Relaxed structures: MgNi2Al

One point defect at a time was put into MgNi2Al: Al-on-Mg antisite; Ni-on-Al antisite; C interstitial. The perfect cell has 32 atoms. Its lattice was held, and the atoms relaxed.

A neutral Al-on-Mg antisite in MgNi2Al (Fm-3m), 32-atom cell, relaxed in r2SCAN:
{"group": "Fm-3m", "cell": {"a": 11.711}, "sites": [["Al", "4a", 0, 0, 0], ["Al", "8c", 0.25, 0.25, 0.25], ["Al", "24e", 0, 0, 0.2504], ["Mg", "4b", 0, 0, 0.5], ["Mg", "24d", 0, 0.25, 0.25], ["Ni", "32f", 0.1216, 0.1216, 0.1216], ["Ni", "32f", 0.125, 0.125, 0.375]]}

A neutral Al-on-Mg antisite in MgNi2Al (Fm-3m), 32-atom cell, relaxed in PBEsol:
{"group": "Fm-3m", "cell": {"a": 11.7}, "sites": [["Al", "4a", 0, 0, 0], ["Al", "8c", 0.25, 0.25, 0.25], ["Al", "24e", 0, 0, 0.2507], ["Mg", "4b", 0, 0, 0.5], ["Mg", "24d", 0, 0.25, 0.25], ["Ni", "32f", 0.1215, 0.1215, 0.1215], ["Ni", "32f", 0.125, 0.125, 0.375]]}

A neutral Ni-on-Al antisite in MgNi2Al (Fm-3m), 32-atom cell, relaxed in r2SCAN:
{"group": "Fm-3m", "cell": {"a": 11.711}, "sites": [["Al", "4a", 0, 0, 0], ["Al", "24d", 0, 0.25, 0.25], ["Mg", "8c", 0.25, 0.25, 0.25], ["Mg", "24e", 0, 0, 0.2532], ["Ni", "4b", 0, 0, 0.5], ["Ni", "32f", 0.1245, 0.1245, 0.1245], ["Ni", "32f", 0.1248, 0.1248, 0.3752]]}

A neutral Ni-on-Al antisite in MgNi2Al (Fm-3m), 32-atom cell, relaxed in PBEsol:
{"group": "Fm-3m", "cell": {"a": 11.7}, "sites": [["Al", "4a", 0, 0, 0], ["Al", "24d", 0, 0.25, 0.25], ["Mg", "8c", 0.25, 0.25, 0.25], ["Mg", "24e", 0, 0, 0.2533], ["Ni", "4b", 0, 0, 0.5], ["Ni", "32f", 0.1244, 0.1244, 0.1244], ["Ni", "32f", 0.1247, 0.1247, 0.3753]]}

A neutral C interstitial in MgNi2Al (Fm-3m), 32-atom cell, relaxed in r2SCAN:
{"group": "Immm", "cell": {"a": 8.281, "b": 8.281, "c": 11.711}, "sites": [["Al", "4e", 0.2464, 0, 0], ["Al", "4f", 0.2487, 0.5, 0], ["Al", "8l", 0, 0.2453, 0.246], ["C", "2b", 0, 0.5, 0.5], ["Mg", "4g", 0, 0.2511, 0], ["Mg", "4h", 0, 0.2419, 0.5], ["Mg", "8m", 0.2444, 0, 0.2535], ["Ni", "4i", 0, 0, 0.1231], ["Ni", "4i", 0, 0, 0.3756], ["Ni", "4j", 0, 0.5, 0.1237], ["Ni", "4j", 0, 0.5, 0.3504], ["Ni", "16o", 0.2495, 0.2496, 0.1263]]}

A neutral C interstitial in MgNi2Al (Fm-3m), 32-atom cell, relaxed in PBEsol:
{"group": "Imm2", "cell": {"a": 8.273, "b": 11.7, "c": 8.273}, "sites": [["Al", "2a", 0, 0, 0.0038], ["Al", "2a", 0, 0, 0.4961], ["Al", "2b", 0, 0.5, 0.5014], ["Al", "2b", 0, 0.5, 0.9986], ["Al", "8e", 0.2451, 0.2461, 0.25], ["C", "2a", 0, 0, 0.7499], ["Mg", "4c", 0.2421, 0.5, 0.25], ["Mg", "4c", 0.2487, 0.5, 0.75], ["Mg", "4d", 0, 0.2535, 0.4942], ["Mg", "4d", 0, 0.2535, 0.0058], ["Ni", "4d", 0, 0.123, 0.25], ["Ni", "4d", 0, 0.1499, 0.75], ["Ni", "4d", 0, 0.3759, 0.25], ["Ni", "4d", 0, 0.3759, 0.75], ["Ni", "8e", 0.2494, 0.1262, 0.0004], ["Ni", "8e", 0.2494, 0.1262, 0.4996]]}
